Crystal record: Hf2NbAlC4 (Pmmm)

Hf2NbAlC4 was modelled from Hf2ZrAlC4 (Pmmm; itself made from HfZrC2 by substitution) by replacing Zr by Nb.

How was it computed?
We optimised the atoms and lattice with plane-wave r2SCAN, keeping the symmetry. For comparison we relaxed it with PBEsol.

Computing times, on virtual CPUs of a shared Intel Xeon server
Method | k-points | One run
r2SCAN | 13×9×6 | 2 min on 1 CPU
PBEsol | 13×9×6 | 86 s on 1 CPU
r2SCAN+SOC | 13×9×6 | 3.3 min on 2 CPUs
HSE06 | 11×7×5 | 1.8 min on 4 CPUs
PBEsol+DMFT (w2dynamics) | 12×8×6 | not given
One run is the wall time to compute the 8-atom cell from scratch, at fixed geometry with those k-points, plus any analysis of its bands, orbitals and charges, which differs between methods. DMFT's k-points and times are for primitive cells, which can have fewer atoms, and one run covers its bands and all the iterations of its loop.

The formation energy's elemental references include diamond-cubic C. The resistivity is only the part that phonons cause in a perfect, ordered crystal, by the Boltzmann equation with harmonic phonons and no thermal expansion. In tests, half of 74 compounds measured 1.1 to 2 times r2SCAN's value, or 1.2 to 2.1 times PBEsol's, in part from their defects. A quarter measured more, carbides often several times as much, and a few about a third less than was computed. Spin-orbit coupling is left out, and can matter with Hf: in tests with Ta, W, Re, Ir and Pt, leaving it out put the resistivity 4 to 36% low. The mean over directions is the inverse of the mean conductivity, and is near a polycrystal's value.

Where are the atoms?
The crystal is orthorhombic (Pmmm). Its primitive cell in fractional coordinates:
a, b, c = 3.216, 4.488, 6.431 Å; α, β, γ = 90°, 90°, 90°
C 0 0.5 0.7452
C 0.5 0 0
C 0 0.5 0.2548
C 0.5 0 0.5
Al 0.5 0.5 0
Nb 0.5 0.5 0.5
Hf 0 0 0.7545
Hf 0 0 0.2455

What does the calculation predict?
Method | Formation energy (eV/atom) | Volume per atom (Å³) | Resistivity from phonons at 300 K (mean over directions), in μΩ cm | Bulk modulus (GPa)
r2SCAN | −0.613 | 11.60 | n/a | n/a
PBEsol | −0.501 | 11.39 | 39.9 | 244

It has no band gap in r2SCAN. It has none in HSE06 either. Dynamical mean-field theory (PBEsol+DMFT in w2dynamics; U = 3 eV and J = 0.48 eV on Nb d) describes the paramagnet at 600 K. Such results depend on U and J. The paramagnet is a Fermi liquid. It has a mass enhancement of 1.0 and no large unscreened d moment.

What is known of its stability?
At 0 K, r2SCAN finds an imaginary vibration in a supercell of 192 atoms, which may only come from too few k-points, though PBEsol finds no imaginary vibration in a supercell of 192 atoms.